Relaxed structures: Ba3TaSn2O9

In Ba3TaSn2O9, one O atom in 18 (site 4 of 4) was replaced by N or F. All runs used one cell of 30 atoms, in which the atoms and the lattice relaxed.

Ba3TaSn2O9 (P4/mmm), relaxed in r2SCAN+SOC:
{"group": "P4/mmm", "cell": {"a": 4.149, "c": 12.505}, "sites": [["Ba", "1d", 0.5, 0.5, 0.5], ["Ba", "2h", 0.5, 0.5, 0.1688], ["O", "1b", 0, 0, 0.5], ["O", "2f", 0, 0.5, 0], ["O", "2g", 0, 0, 0.1568], ["O", "4i", 0, 0.5, 0.3272], ["Sn", "2g", 0, 0, 0.3326], ["Ta", "1a", 0, 0, 0]]}

Ba3TaSn2O9 (P4/mmm), relaxed in HSE06:
{"group": "P4/mmm", "cell": {"a": 4.142, "c": 12.489}, "sites": [["Ba", "1d", 0.5, 0.5, 0.5], ["Ba", "2h", 0.5, 0.5, 0.169], ["O", "1b", 0, 0, 0.5], ["O", "2f", 0, 0.5, 0], ["O", "2g", 0, 0, 0.1565], ["O", "4i", 0, 0.5, 0.3269], ["Sn", "2g", 0, 0, 0.3325], ["Ta", "1a", 0, 0, 0]]}

N substituting for O (site 4 of 4) in Ba3TaSn2O9 (P4/mmm), 1 in 18, relaxed in r2SCAN:
{"group": "I4/mmm", "cell": {"a": 5.838, "c": 25.047}, "sites": [["Ba", "4c", 0, 0.5, 0], ["Ba", "8g", 0, 0.5, 0.1646], ["N", "2a", 0, 0, 0], ["O", "2b", 0, 0, 0.5], ["O", "4e", 0, 0, 0.1716], ["O", "4e", 0, 0, 0.3277], ["O", "8f", 0.25, 0.25, 0.25], ["O", "16m", 0.2481, 0.2481, 0.4111], ["Sn", "4e", 0, 0, 0.0804], ["Sn", "4e", 0, 0, 0.416], ["Ta", "4e", 0, 0, 0.2495]]}

N substituting for O (site 4 of 4) in Ba3TaSn2O9 (P4/mmm), 1 in 18, relaxed in PBEsol:
{"group": "I4/mmm", "cell": {"a": 5.82, "c": 24.952}, "sites": [["Ba", "4c", 0, 0.5, 0], ["Ba", "8g", 0, 0.5, 0.1646], ["N", "2a", 0, 0, 0], ["O", "2b", 0, 0, 0.5], ["O", "4e", 0, 0, 0.1714], ["O", "4e", 0, 0, 0.3277], ["O", "8f", 0.25, 0.25, 0.25], ["O", "16m", 0.2483, 0.2483, 0.4106], ["Sn", "4e", 0, 0, 0.0806], ["Sn", "4e", 0, 0, 0.4158], ["Ta", "4e", 0, 0, 0.2494]]}

N substituting for O (site 4 of 4) in Ba3TaSn2O9 (P4/mmm), 1 in 18, relaxed in r2SCAN+SOC:
{"group": "I4/mmm", "cell": {"a": 5.837, "c": 25.041}, "sites": [["Ba", "4c", 0, 0.5, 0], ["Ba", "8g", 0, 0.5, 0.1646], ["N", "2a", 0, 0, 0], ["O", "2b", 0, 0, 0.5], ["O", "4e", 0, 0, 0.1716], ["O", "4e", 0, 0, 0.3277], ["O", "8f", 0.25, 0.25, 0.25], ["O", "16m", 0.2481, 0.2481, 0.4111], ["Sn", "4e", 0, 0, 0.0804], ["Sn", "4e", 0, 0, 0.4159], ["Ta", "4e", 0, 0, 0.2495]]}

N substituting for O (site 4 of 4) in Ba3TaSn2O9 (P4/mmm), 1 in 18, relaxed in HSE06:
{"group": "I4/mmm", "cell": {"a": 5.822, "c": 25.034}, "sites": [["Ba", "4c", 0, 0.5, 0], ["Ba", "8g", 0, 0.5, 0.1644], ["N", "2a", 0, 0, 0], ["O", "2b", 0, 0, 0.5], ["O", "4e", 0, 0, 0.1719], ["O", "4e", 0, 0, 0.3277], ["O", "8f", 0.25, 0.25, 0.25], ["O", "16m", 0.2481, 0.2481, 0.4111], ["Sn", "4e", 0, 0, 0.0802], ["Sn", "4e", 0, 0, 0.4159], ["Ta", "4e", 0, 0, 0.2495]]}

F substituting for O (site 4 of 4) in Ba3TaSn2O9 (P4/mmm), 1 in 18, relaxed in r2SCAN:
{"group": "I4/mmm", "cell": {"a": 5.894, "c": 25.462}, "sites": [["Ba", "4c", 0, 0.5, 0], ["Ba", "8g", 0, 0.5, 0.1667], ["F", "2a", 0, 0, 0], ["O", "2b", 0, 0, 0.5], ["O", "4e", 0, 0, 0.1734], ["O", "4e", 0, 0, 0.3273], ["O", "8f", 0.25, 0.25, 0.25], ["O", "16m", 0.2493, 0.2493, 0.4144], ["Sn", "4e", 0, 0, 0.0901], ["Sn", "4e", 0, 0, 0.4171], ["Ta", "4e", 0, 0, 0.2513]]}

F substituting for O (site 4 of 4) in Ba3TaSn2O9 (P4/mmm), 1 in 18, relaxed in PBEsol:
{"group": "I4/mmm", "cell": {"a": 5.875, "c": 25.405}, "sites": [["Ba", "4c", 0, 0.5, 0], ["Ba", "8g", 0, 0.5, 0.1662], ["F", "2a", 0, 0, 0], ["O", "2b", 0, 0, 0.5], ["O", "4e", 0, 0, 0.1738], ["O", "4e", 0, 0, 0.3272], ["O", "8f", 0.25, 0.25, 0.25], ["O", "16m", 0.2489, 0.2489, 0.4141], ["Sn", "4e", 0, 0, 0.09], ["Sn", "4e", 0, 0, 0.417], ["Ta", "4e", 0, 0, 0.2513]]}

F substituting for O (site 4 of 4) in Ba3TaSn2O9 (P4/mmm), 1 in 18, relaxed in r2SCAN+SOC:
{"group": "I4/mmm", "cell": {"a": 5.892, "c": 25.453}, "sites": [["Ba", "4c", 0, 0.5, 0], ["Ba", "8g", 0, 0.5, 0.1668], ["F", "2a", 0, 0, 0], ["O", "2b", 0, 0, 0.5], ["O", "4e", 0, 0, 0.1733], ["O", "4e", 0, 0, 0.3274], ["O", "8f", 0.25, 0.25, 0.25], ["O", "16m", 0.2496, 0.2496, 0.4145], ["Sn", "4e", 0, 0, 0.0902], ["Sn", "4e", 0, 0, 0.4171], ["Ta", "4e", 0, 0, 0.2513]]}

F substituting for O (site 4 of 4) in Ba3TaSn2O9 (P4/mmm), 1 in 18, relaxed in HSE06:
{"group": "I4/mmm", "cell": {"a": 5.882, "c": 25.463}, "sites": [["Ba", "4c", 0, 0.5, 0], ["Ba", "8g", 0, 0.5, 0.1668], ["F", "2a", 0, 0, 0], ["O", "2b", 0, 0, 0.5], ["O", "4e", 0, 0, 0.1735], ["O", "4e", 0, 0, 0.327], ["O", "8f", 0.25, 0.25, 0.25], ["O", "16m", 0.2492, 0.2492, 0.4142], ["Sn", "4e", 0, 0, 0.0905], ["Sn", "4e", 0, 0, 0.4171], ["Ta", "4e", 0, 0, 0.2514]]}
